Relaxed structures: ZrTiO4

In ZrTiO4, a fraction x of the Zr atoms was replaced by Hf. Every composition used one cell of 12 atoms with 2 of these sites, and the atoms and the lattice relaxed.

HfZrTi2O8 (Pmmm), unstable to distortion according to a learned potential, relaxed in r2SCAN (VASP):
{"group": "Pmmm", "cell": {"a": 3.111, "b": 6.673, "c": 6.706}, "sites": [["Hf", "1e", 0, 0.5, 0], ["O", "2o", 0.5, 0.2957, 0], ["O", "2p", 0.5, 0.1844, 0.5], ["O", "2q", 0, 0, 0.1938], ["O", "2r", 0, 0.5, 0.3019], ["Ti", "1b", 0.5, 0, 0], ["Ti", "1c", 0, 0, 0.5], ["Zr", "1h", 0.5, 0.5, 0.5]]}

HfTiO4 (Pmmm), unstable to distortion according to a learned potential, relaxed in PBE (GPAW):
{"group": "Pmmm", "cell": {"a": 3.123, "b": 6.727, "c": 6.773}, "sites": [["Hf", "1e", 0, 0.5, 0], ["Hf", "1h", 0.5, 0.5, 0.5], ["O", "2o", 0.5, 0.2946, 0], ["O", "2p", 0.5, 0.1854, 0.5], ["O", "2q", 0, 0, 0.1936], ["O", "2r", 0, 0.5, 0.3035], ["Ti", "1b", 0.5, 0, 0], ["Ti", "1c", 0, 0, 0.5]]}
